Relaxed structures: MgY2HfO6

One point defect at a time was put into MgY2HfO6: O vacancy (site 1 of 2); Mg vacancy; Mg-on-Hf antisite. The perfect cell has 40 atoms. Its lattice was held, and the atoms relaxed.

MgY2HfO6 (R3), relaxed in r2SCAN:
{"group": "R3", "cell": {"a": 5.545, "c": 14.298}, "sites": [["Hf", "3a", 0, 0, 0.2178], ["Mg", "3a", 0, 0, 0.719], ["O", "9b", 0.0606, 0.3504, 0.2847], ["O", "9b", 0.0621, 0.7025, 0.7857], ["Y", "3a", 0, 0, 0.4983], ["Y", "3a", 0, 0, 0.9996]]}

A neutral O vacancy (site 1 of 2) in MgY2HfO6 (R3), 40-atom cell, relaxed in r2SCAN:
39
Lattice="5.5454 -3.2017 4.7661 -5.5454 -3.2017 4.7661 0 -6.4033 -4.7661" pbc="T T T"
Y 2.777 -8.018 -2.36
Y -2.746 -8.002 -2.318
O 0.648 -8.123 -1.688
O -1.798 -6.072 -1.733
O 1.166 -4.948 -1.687
Mg 0.008 -6.376 -0.764
Y 5.532 -9.601 0.002
Y -2.755 -4.824 0.005
Y 2.775 -4.801 0.009
O -3.41 -9.684 0.694
O 2.127 -9.694 0.705
O 4.527 -7.7 0.673
O -3.924 -6.625 0.693
O 1.6 -6.614 0.695
O -0.622 -4.879 0.683
O 1.787 -2.911 0.702
O -1.135 -1.803 0.711
Hf 2.758 -8.003 1.642
Hf -2.805 -8.013 1.652
Hf 0.004 -3.207 1.655
Y 0.001 -6.402 2.432
Y 5.524 -6.394 2.399
O -1.831 -9.304 3.047
O 0.66 -11.331 3.063
O 1.169 -8.18 3.066
O -2.121 -6.54 3.056
O 3.412 -6.521 3.057
O -4.601 -4.511 3.071
O 0.96 -4.493 3.067
O -1.594 -3.406 3.053
O 3.948 -3.376 3.07
Mg -0.005 -9.603 4.007
Mg -2.776 -4.813 4.013
Mg 2.772 -4.808 4.037
Y -0.003 -3.212 4.774
O -0.634 -8.079 5.455
O 1.796 -6.127 5.476
O -1.133 -5.018 5.459
Hf 0.021 -6.401 6.418

A neutral O vacancy (site 1 of 2) in MgY2HfO6 (R3), 40-atom cell, relaxed in PBEsol:
39
Lattice="5.5273 -3.1912 4.7512 -5.5273 -3.1912 4.7512 0 -6.3824 -4.7512" pbc="T T T"
Y -2.736 -7.977 -2.307
O 0.663 -8.104 -1.679
O -1.804 -6.053 -1.723
O 1.165 -4.925 -1.687
Mg 0.001 -6.364 -0.758
Y 5.513 -9.566 -0.003
Y -2.742 -4.812 0.002
O -3.401 -9.656 0.687
O 2.11 -9.67 0.712
O 4.516 -7.677 0.674
O -3.918 -6.596 0.691
O 1.593 -6.578 0.701
O -0.621 -4.861 0.678
O 1.791 -2.906 0.7
O -1.131 -1.781 0.72
Hf -2.803 -7.986 1.64
Hf 2.745 -7.978 1.636
Hf 0.006 -3.192 1.647
Y 0.002 -6.376 2.419
Y 5.501 -6.376 2.387
Y 2.773 -1.61 2.39
O -1.831 -9.274 3.031
O -2.106 -6.526 3.043
O -1.584 -3.388 3.046
O 0.663 -11.301 3.056
O 1.162 -8.138 3.061
O 3.408 -6.508 3.055
O -4.598 -4.502 3.064
O 0.949 -4.479 3.063
O 3.938 -3.355 3.065
Mg -0.006 -9.569 3.989
Mg -2.767 -4.798 3.994
Mg 2.766 -4.793 4.027
Y -2.762 -7.978 4.751
Y 0.001 -3.208 4.751
O -0.644 -8.059 5.443
O -1.127 -4.996 5.442
O 1.803 -6.114 5.468
Hf 0.023 -6.383 6.395

A neutral O vacancy (site 1 of 2) in MgY2HfO6 (R3), 40-atom cell, relaxed in r2SCAN+D3(BJ):
39
Lattice="5.5324 -3.1941 4.7371 -5.5324 -3.1941 4.7371 0 -6.3882 -4.7371" pbc="T T T"
Y -2.74 -7.983 -2.292
Y 2.769 -7.999 -2.335
O 0.641 -8.1 -1.677
O -1.786 -6.054 -1.725
O 1.164 -4.945 -1.681
Mg 0.005 -6.363 -0.754
Y -0.006 -9.588 0.022
Y 5.52 -9.578 0.014
Y -2.748 -4.812 0.016
Y 2.767 -4.791 0.017
O -3.397 -9.664 0.682
O 2.125 -9.673 0.696
O 4.516 -7.676 0.662
O -3.918 -6.612 0.681
O 1.59 -6.6 0.686
O -0.617 -4.871 0.674
O 1.782 -2.9 0.692
O -1.137 -1.8 0.702
Hf -2.792 -7.994 1.635
Hf 2.752 -7.984 1.63
Hf 0.003 -3.199 1.644
Y 0.003 -6.385 2.43
Y 5.512 -6.382 2.394
O 0.653 -11.301 3.043
O -1.817 -9.279 3.022
O 1.165 -8.166 3.046
O -2.121 -6.521 3.033
O 3.4 -6.501 3.037
O 0.964 -4.478 3.048
O -1.592 -3.404 3.034
O -4.585 -4.499 3.051
O 3.937 -3.373 3.05
Mg -0.004 -9.581 3.985
Mg -2.77 -4.802 3.991
Mg 2.765 -4.795 4.016
O -0.63 -8.062 5.415
O 1.793 -6.109 5.437
O -1.135 -5.009 5.419
Hf 0.02 -6.386 6.377

A neutral Mg vacancy in MgY2HfO6 (R3), 40-atom cell, spin-polarized, relaxed in r2SCAN:
39
Lattice="5.5454 -3.2017 4.7661 -5.5454 -3.2017 4.7661 0 -6.4033 -4.7661" pbc="T T T"
O 0.724 -8.285 -1.673
O -2.002 -6.115 -1.687
O 1.324 -4.664 -1.595
Y 0.008 -9.567 0.015
Y -2.757 -4.842 0.004
Y 2.775 -4.82 0.1
O 2.168 -9.678 0.646
O 4.579 -7.729 0.72
O -3.919 -6.654 0.666
O 1.764 -2.9 0.708
O -1.139 -1.776 0.719
O -3.504 -9.717 0.767
O -1.02 -7.822 0.824
O 1.706 -6.568 0.81
O -0.748 -4.841 0.825
Hf -2.784 -8.052 1.632
Hf 2.789 -8.013 1.641
Hf -0.02 -3.192 1.642
Y 0 -6.412 2.224
Y -2.788 -1.617 2.403
Y 2.784 -1.636 2.433
O 0.607 -11.312 3.02
O 1.151 -8.197 3.031
O -4.572 -4.456 3.037
O 0.959 -4.511 3.047
O 3.945 -3.44 3.009
O -1.892 -9.331 3.126
O -2.216 -6.528 3.074
O 3.46 -6.545 3.089
O -1.618 -3.333 3.124
Mg -0.011 -9.6 3.999
Mg -2.794 -4.782 4.047
Mg 2.762 -4.829 4.018
Y 5.511 -3.206 4.723
O -0.596 -8.077 5.426
O 1.789 -6.103 5.439
O -1.167 -5.002 5.446
Hf 0.012 -6.371 6.361
Y -0.024 -9.519 7.14

A neutral Mg-on-Hf antisite in MgY2HfO6 (R3), 40-atom cell, spin-polarized, relaxed in r2SCAN:
{"group": "R3", "cell": {"a": 11.091, "c": 14.298}, "sites": [["Hf", "9b", 0.0031, 0.5021, 0.7838], ["Mg", "3a", 0, 0, 0.2809], ["Mg", "3a", 0, 0, 0.778], ["Mg", "9b", 0.002, 0.5045, 0.2815], ["O", "9b", 0.0265, 0.181, 0.2161], ["O", "9b", 0.0294, 0.8531, 0.7145], ["O", "9b", 0.0306, 0.6834, 0.2156], ["O", "9b", 0.033, 0.3571, 0.715], ["O", "9b", 0.1465, 0.6738, 0.7149], ["O", "9b", 0.1477, 0.4697, 0.2156], ["O", "9b", 0.159, 0.1375, 0.3848], ["O", "9b", 0.1614, 0.0321, 0.8769], ["Y", "3a", 0, 0, 0.5026], ["Y", "3a", 0, 0, 0.9914], ["Y", "9b", 0.0099, 0.5041, 0.5], ["Y", "9b", 0.1652, 0.3341, 0.3362]]}

A neutral Mg-on-Hf antisite in MgY2HfO6 (R3), 40-atom cell, spin-polarized, relaxed in PBEsol:
{"group": "R3", "cell": {"a": 11.055, "c": 14.254}, "sites": [["Hf", "9b", 0.0031, 0.5024, 0.7835], ["Mg", "3a", 0, 0, 0.2811], ["Mg", "3a", 0, 0, 0.7775], ["Mg", "9b", 0.0019, 0.5039, 0.2813], ["O", "9b", 0.0264, 0.1819, 0.2163], ["O", "9b", 0.0296, 0.6839, 0.2158], ["O", "9b", 0.0308, 0.8529, 0.7137], ["O", "9b", 0.0315, 0.356, 0.7154], ["O", "9b", 0.1477, 0.6746, 0.7154], ["O", "9b", 0.149, 0.4696, 0.2157], ["O", "9b", 0.1582, 0.1384, 0.3853], ["O", "9b", 0.1606, 0.0302, 0.8776], ["Y", "3a", 0, 0, 0.5023], ["Y", "3a", 0, 0, 0.9903], ["Y", "9b", 0.0108, 0.5042, 0.4993], ["Y", "9b", 0.1667, 0.3355, 0.3361]]}

A neutral Mg-on-Hf antisite in MgY2HfO6 (R3), 40-atom cell, spin-polarized, relaxed in r2SCAN+D3(BJ):
{"group": "R3", "cell": {"a": 11.065, "c": 14.211}, "sites": [["Hf", "9b", 0.0031, 0.5021, 0.7838], ["Mg", "3a", 0, 0, 0.2813], ["Mg", "3a", 0, 0, 0.7778], ["Mg", "9b", 0.0018, 0.5045, 0.2815], ["O", "9b", 0.0264, 0.1807, 0.2163], ["O", "9b", 0.0298, 0.8536, 0.7142], ["O", "9b", 0.0308, 0.6833, 0.2158], ["O", "9b", 0.034, 0.3577, 0.7144], ["O", "9b", 0.1465, 0.6741, 0.7145], ["O", "9b", 0.147, 0.4694, 0.2154], ["O", "9b", 0.1587, 0.1372, 0.3847], ["O", "9b", 0.1618, 0.0334, 0.876], ["Y", "3a", 0, 0, 0.5035], ["Y", "3a", 0, 0, 0.9916], ["Y", "9b", 0.0101, 0.5042, 0.5007], ["Y", "9b", 0.165, 0.3341, 0.3371]]}
